Relaxed structures: Ag3Au3GaSb

In Ag3Au3GaSb, every Ag atom was replaced by Mg, Zn or In. Each began in the structure of Ag3Au3GaSb, and the atoms and the lattice relaxed within its symmetry.

Zn3Au3GaSb (R3m), unstable to distortion according to a learned potential, relaxed in PBEsol (SIESTA):
{"group": "R3m", "cell": {"a": 4.292, "c": 26.828}, "sites": [["Au", "3a", 0, 0, 0.2418], ["Au", "3a", 0, 0, 0.7242], ["Au", "3a", 0, 0, 0.8293], ["Ga", "3a", 0, 0, 0.5297], ["Sb", "3a", 0, 0, 0.0031], ["Zn", "3a", 0, 0, 0.1249], ["Zn", "3a", 0, 0, 0.4246], ["Zn", "3a", 0, 0, 0.6224]]}

In3Au3GaSb (R3m), relaxed in PBEsol (SIESTA) (doubtful: it relaxed to a cell whose proportions differ from the given one's by over 8%):
{"group": "R3m", "cell": {"a": 4.409, "c": 32.104}, "sites": [["Au", "3a", 0, 0, 0.1557], ["Au", "3a", 0, 0, 0.2435], ["Au", "3a", 0, 0, 0.7675], ["Ga", "3a", 0, 0, 0.4625], ["In", "3a", 0, 0, 0.3346], ["In", "3a", 0, 0, 0.6145], ["In", "3a", 0, 0, 0.87], ["Sb", "3a", 0, 0, 0.0517]]}

Mg3Au3GaSb (R3m), held on the lattice of Ag3Au3GaSb, relaxed in PBE (VASP):
{"group": "R3m", "cell": {"a": 4.728, "c": 23.519}, "sites": [["Au", "3a", 0, 0, 0.1369], ["Au", "3a", 0, 0, 0.2583], ["Au", "3a", 0, 0, 0.7462], ["Ga", "3a", 0, 0, 0.4968], ["Mg", "3a", 0, 0, 0.3803], ["Mg", "3a", 0, 0, 0.6175], ["Mg", "3a", 0, 0, 0.8666], ["Sb", "3a", 0, 0, 0.9974]]}

Mg3Au3GaSb (R3m), held on the lattice of Ag3Au3GaSb, relaxed in PBEsol (SIESTA):
{"group": "R3m", "cell": {"a": 4.664, "c": 23.11}, "sites": [["Au", "3a", 0, 0, 0.2534], ["Au", "3a", 0, 0, 0.7446], ["Au", "3a", 0, 0, 0.8666], ["Ga", "3a", 0, 0, 0.5015], ["Mg", "3a", 0, 0, 0.1324], ["Mg", "3a", 0, 0, 0.3811], ["Mg", "3a", 0, 0, 0.6192], ["Sb", "3a", 0, 0, 0.0011]]}
